Relaxed structures: LaPdGa

One point defect at a time was put into LaPdGa: La vacancy; Pd interstitial; H interstitial. The perfect cell has 36 atoms. Its lattice was held, and the atoms relaxed.

A neutral La vacancy in LaPdGa (P-6m2), 36-atom cell, relaxed in r2SCAN:
{"group": "P-6m2", "cell": {"a": 8.942, "c": 11.961}, "sites": [["Ga", "1d", "1/3", "2/3", 0.5], ["Ga", "2h", "1/3", "2/3", 0.1767], ["Ga", "3k", 0.3293, 0.1647, 0.5], ["Ga", "6n", 0.3269, 0.1635, 0.1584], ["La", "2g", 0, 0, 0.3266], ["La", "3j", 0.0113, 0.5056, 0], ["La", "6n", 0.5023, 0.0045, 0.3334], ["Pd", "1f", "2/3", "1/3", 0.5], ["Pd", "2i", "2/3", "1/3", 0.1471], ["Pd", "3k", 0.1665, 0.333, 0.5], ["Pd", "6n", 0.1685, 0.3369, 0.1672]]}

A neutral La vacancy in LaPdGa (P-6m2), 36-atom cell, relaxed in PBEsol:
{"group": "P-6m2", "cell": {"a": 8.916, "c": 11.511}, "sites": [["Ga", "1d", "1/3", "2/3", 0.5], ["Ga", "2h", "1/3", "2/3", 0.1902], ["Ga", "3k", 0.3268, 0.1634, 0.5], ["Ga", "6n", 0.3194, 0.1597, 0.1393], ["La", "2g", 0, 0, 0.321], ["La", "3j", 0.0221, 0.5111, 0], ["La", "6n", 0.5065, 0.013, 0.3303], ["Pd", "1f", "2/3", "1/3", 0.5], ["Pd", "2i", "2/3", "1/3", 0.1418], ["Pd", "3k", 0.1653, 0.3307, 0.5], ["Pd", "6n", 0.169, 0.338, 0.1685]]}

A neutral Pd interstitial in LaPdGa (P-6m2), 36-atom cell, relaxed in r2SCAN:
{"group": "P-6m2", "cell": {"a": 8.942, "c": 11.961}, "sites": [["Ga", "1c", "1/3", "2/3", 0], ["Ga", "2h", "1/3", "2/3", 0.3747], ["Ga", "3j", 0.3567, 0.1783, 0], ["Ga", "6n", 0.334, 0.167, 0.3206], ["La", "1b", 0, 0, 0.5], ["La", "2g", 0, 0, 0.1561], ["La", "3k", 0.5087, 0.0174, 0.5], ["La", "6n", 0.0346, 0.5173, 0.1741], ["Pd", "2i", "2/3", "1/3", 0.1089], ["Pd", "2i", "2/3", "1/3", 0.3369], ["Pd", "3j", 0.1642, 0.3283, 0], ["Pd", "6n", 0.164, 0.3279, 0.3373]]}

A neutral Pd interstitial in LaPdGa (P-6m2), 36-atom cell, relaxed in PBEsol:
{"group": "P-6m2", "cell": {"a": 8.916, "c": 11.511}, "sites": [["Ga", "1e", "2/3", "1/3", 0], ["Ga", "2i", "2/3", "1/3", 0.3732], ["Ga", "3j", 0.155, 0.3099, 0], ["Ga", "6n", 0.1657, 0.3315, 0.3192], ["La", "1d", "1/3", "2/3", 0.5], ["La", "2h", "1/3", "2/3", 0.156], ["La", "3k", 0.3219, 0.161, 0.5], ["La", "6n", 0.3684, 0.1842, 0.1735], ["Pd", "2g", 0, 0, 0.1144], ["Pd", "2g", 0, 0, 0.35], ["Pd", "3j", 0.0029, 0.5015, 0], ["Pd", "6n", 0.0061, 0.503, 0.3368]]}

A neutral H interstitial in LaPdGa (P-6m2), 36-atom cell, relaxed in r2SCAN:
{"group": "Amm2", "cell": {"a": 11.961, "b": 8.942, "c": 15.489}, "sites": [["Ga", "2a", 0, 0, 0.1689], ["Ga", "2a", 0, 0, 0.6688], ["Ga", "4c", 0.3291, 0, 0.1689], ["Ga", "4c", 0.3361, 0, 0.6697], ["Ga", "4d", 0, 0.2498, 0.419], ["Ga", "8f", 0.3361, 0.2489, 0.9186], ["H", "2b", 0.5, 0, 0.1689], ["La", "2b", 0.5, 0, 0.007], ["La", "2b", 0.5, 0, 0.5023], ["La", "4c", 0.1667, 0, 0.0017], ["La", "4c", 0.1669, 0, 0.5023], ["La", "4e", 0.5, 0.2429, 0.2499], ["La", "8f", 0.1666, 0.2492, 0.7525], ["Pd", "2a", 0, 0, 0.3358], ["Pd", "2a", 0, 0, 0.8356], ["Pd", "4c", 0.3285, 0, 0.3364], ["Pd", "4c", 0.3364, 0, 0.8356], ["Pd", "4d", 0, 0.2497, 0.5855], ["Pd", "8f", 0.3284, 0.2487, 0.5852]]}

A neutral H interstitial in LaPdGa (P-6m2), 36-atom cell, relaxed in PBEsol:
{"group": "Amm2", "cell": {"a": 11.511, "b": 8.916, "c": 15.443}, "sites": [["Ga", "2a", 0, 0, 0.3321], ["Ga", "2a", 0, 0, 0.8311], ["Ga", "4c", 0.3239, 0, 0.8311], ["Ga", "4c", 0.3385, 0, 0.33], ["Ga", "4d", 0, 0.2485, 0.5806], ["Ga", "8f", 0.3387, 0.2484, 0.0816], ["H", "2b", 0.5, 0, 0.8311], ["La", "2b", 0.5, 0, 0.4976], ["La", "2b", 0.5, 0, 0.9901], ["La", "4c", 0.1664, 0, 0.9997], ["La", "4c", 0.1685, 0, 0.4978], ["La", "4e", 0.5, 0.2385, 0.7516], ["La", "8f", 0.1664, 0.2472, 0.2468], ["Pd", "2a", 0, 0, 0.1644], ["Pd", "2a", 0, 0, 0.6645], ["Pd", "4c", 0.3259, 0, 0.6635], ["Pd", "4c", 0.3414, 0, 0.1644], ["Pd", "4d", 0, 0.25, 0.9144], ["Pd", "8f", 0.3258, 0.2485, 0.4149]]}
